Relaxed structures: SrCu2As2

In SrCu2As2, every Cu atom was replaced by Mg, Cd or Hg. Each began in the structure of SrCu2As2, and the atoms and the lattice relaxed within its symmetry.

SrCd2As2 (P-3m1), held on the lattice of SrCu2As2, relaxed in r2SCAN (VASP):
{"group": "P-3m1", "cell": {"a": 4.055, "c": 7.244}, "sites": [["As", "2d", "1/3", "2/3", 0.2408], ["Cd", "2d", "1/3", "2/3", 0.6221], ["Sr", "1a", 0, 0, 0]]}

SrCd2As2 (P-3m1), held on the lattice of SrCu2As2, relaxed in PBEsol (VASP):
{"group": "P-3m1", "cell": {"a": 4.021, "c": 7.171}, "sites": [["As", "2d", "1/3", "2/3", 0.2384], ["Cd", "2d", "1/3", "2/3", 0.6217], ["Sr", "1a", 0, 0, 0]]}
